Relaxed structures: Ga2AlBi3

One point defect at a time was put into Ga2AlBi3: Al vacancy; Bi-on-Ga antisite (site 2 of 2). The perfect cell has 24 atoms. Its lattice was held, and the atoms relaxed.

Ga2AlBi3 (P3m1), relaxed in PBE (GPAW):
{"group": "P3m1", "cell": {"a": 4.554, "c": 11.13}, "sites": [["Al", "1b", "1/3", "2/3", 0.5837], ["Bi", "1a", 0, 0, 0.6665], ["Bi", "1b", "1/3", "2/3", 0.3329], ["Bi", "1c", "2/3", "1/3", 0.9996], ["Ga", "1a", 0, 0, 0.9174], ["Ga", "1c", "2/3", "1/3", 0.2498]]}

A neutral Al vacancy in Ga2AlBi3 (P3m1), 24-atom cell, relaxed in PBE (GPAW):
{"group": "P3m1", "cell": {"a": 9.109, "c": 11.13}, "sites": [["Al", "3d", 0.3224, 0.1612, 0.4094], ["Bi", "1a", 0, 0, 0.0053], ["Bi", "1b", "1/3", "2/3", 0.6286], ["Bi", "1c", "2/3", "1/3", 0.3361], ["Bi", "3d", 0.005, 0.5025, 0.9983], ["Bi", "3d", 0.1846, 0.3692, 0.3472], ["Bi", "3d", 0.3358, 0.1679, 0.6639], ["Ga", "1a", 0, 0, 0.7514], ["Ga", "1c", "2/3", "1/3", 0.082], ["Ga", "3d", 0.014, 0.507, 0.745], ["Ga", "3d", 0.1673, 0.3347, 0.0964]]}

A neutral Bi-on-Ga antisite (site 2 of 2) in Ga2AlBi3 (P3m1), 24-atom cell, relaxed in PBE (GPAW):
{"group": "P3m1", "cell": {"a": 9.109, "c": 11.13}, "sites": [["Al", "1c", "2/3", "1/3", 0.411], ["Al", "3d", 0.1696, 0.3393, 0.4215], ["Bi", "1a", 0, 0, 0.082], ["Bi", "1a", 0, 0, 0.3591], ["Bi", "1b", "1/3", "2/3", 0.9977], ["Bi", "1c", "2/3", "1/3", 0.6579], ["Bi", "3d", 0.0009, 0.5004, 0.3351], ["Bi", "3d", 0.1678, 0.3355, 0.6698], ["Bi", "3d", 0.3656, 0.1828, 0.991], ["Ga", "1b", "1/3", "2/3", 0.7503], ["Ga", "3d", 0.0072, 0.5036, 0.0872], ["Ga", "3d", 0.337, 0.1685, 0.7427]]}
